Hexagonal Ta4SiC2P from first principles

Ta4SiC2P was modelled from Nb4SiC2P (P-6m2) by replacing Nb by Ta.

Method
r2SCAN: meta-GGA DFT (VASP), gave the structure
RPA@r2SCAN: random-phase approximation (VASP), at the r2SCAN geometry
PET-OMat-S: machine-learned potential, relaxed for itself

Computing times, on virtual CPUs of a shared Intel Xeon server
Method | k-points | One run
r2SCAN (VASP) | 14×14×3 | not given
r2SCAN (GPAW) | 14×14×3 | 1.9 min on 8 CPUs
v2-sregTM (VASP) | 14×14×3 | not given
RPA@r2SCAN (VASP) | n/a | not given
PET-OMat-S | n/a | under 1 s on 1 CPU
One run is the wall time to compute the 8-atom cell from scratch, at fixed geometry with those k-points, plus any analysis of its bands, orbitals and charges, which differs between methods. The RPA's time for a cell covers about twenty starts of its program, on the primitive cell and several k-meshes, which count as one run.

The formation energy's elemental references include diamond-cubic C and orthorhombic P. The RPA's numerical error is about 5 meV per atom in a crystal with a clear gap and 15 in one without, or at times three times that, so it doesn't resolve smaller differences. The density of states is a broadened average over interpolated bands, and can be 20% or more from the value at the Fermi level itself.

Structure
The crystal is hexagonal (P-6m2). Its primitive cell in POSCAR format:
Ta4SiC2P
1.0
3.2749 0 0
-1.6374 2.8361 0
0 0 11.7527
C Si P Ta
2 1 1 4
Direct
0.6667 0.3333 0.2535
0.6667 0.3333 0.7465
0 0 0
0.3333 0.6667 0.5
0 0 0.3533
0 0 0.6467
0.3333 0.6667 0.1555
0.3333 0.6667 0.8445

Stability
At 0 K, PET-OMat-S finds no imaginary vibration in a supercell of 32 atoms.

Properties
Property | Method and value
Formation energy (eV/atom) | r2SCAN gives −0.717, RPA@r2SCAN gives −0.721, PET-OMat-S gives −0.642
Volume per atom (Å³) | r2SCAN gives 13.64, PET-OMat-S gives 13.74
Bulk modulus (GPa) | PET-OMat-S gives 217
Density of states at E_F (states/eV per atom) | r2SCAN gives 0.24

It has no band gap in r2SCAN, and the states at the Fermi level are mainly Ta d.